Relaxed structures: LaAg2In

In LaAg2In, a fraction x of the In atoms was replaced by Mg. Every composition used one cell of 16 atoms with 4 of these sites, and the atoms and the lattice relaxed.

LaAg2In (Fm-3m), relaxed in r2SCAN:
{"group": "Fm-3m", "cell": {"a": 7.2}, "sites": [["Ag", "8c", 0.25, 0.25, 0.25], ["In", "4a", 0, 0, 0], ["La", "4b", 0, 0, 0.5]]}

La4Ag8MgIn3 (Pm-3m), unstable to distortion according to a learned potential, relaxed in PBE:
{"group": "Pm-3m", "cell": {"a": 7.257}, "sites": [["Ag", "8g", 0.2473, 0.2473, 0.2473], ["In", "3c", 0, 0.5, 0.5], ["La", "1b", 0.5, 0.5, 0.5], ["La", "3d", 0, 0, 0.5], ["Mg", "1a", 0, 0, 0]]}

La2Ag4MgIn (P4/mmm), relaxed in r2SCAN:
{"group": "P4/mmm", "cell": {"a": 5.081, "c": 7.29}, "sites": [["Ag", "4i", 0, 0.5, 0.2461], ["In", "1d", 0.5, 0.5, 0.5], ["La", "1b", 0, 0, 0.5], ["La", "1c", 0.5, 0.5, 0], ["Mg", "1a", 0, 0, 0]]}

La2Ag4MgIn (P4/mmm), relaxed in PBE:
{"group": "P4/mmm", "cell": {"a": 5.115, "c": 7.325}, "sites": [["Ag", "4i", 0, 0.5, 0.2449], ["In", "1d", 0.5, 0.5, 0.5], ["La", "1b", 0, 0, 0.5], ["La", "1c", 0.5, 0.5, 0], ["Mg", "1a", 0, 0, 0]]}

La4Ag8Mg3In (Pm-3m), relaxed in PBE:
{"group": "Pm-3m", "cell": {"a": 7.27}, "sites": [["Ag", "8g", 0.247, 0.247, 0.247], ["In", "1b", 0.5, 0.5, 0.5], ["La", "1a", 0, 0, 0], ["La", "3c", 0, 0.5, 0.5], ["Mg", "3d", 0, 0, 0.5]]}

LaAg2Mg (Fm-3m), relaxed in r2SCAN:
{"group": "Fm-3m", "cell": {"a": 7.235}, "sites": [["Ag", "8c", 0.25, 0.25, 0.25], ["La", "4b", 0, 0, 0.5], ["Mg", "4a", 0, 0, 0]]}
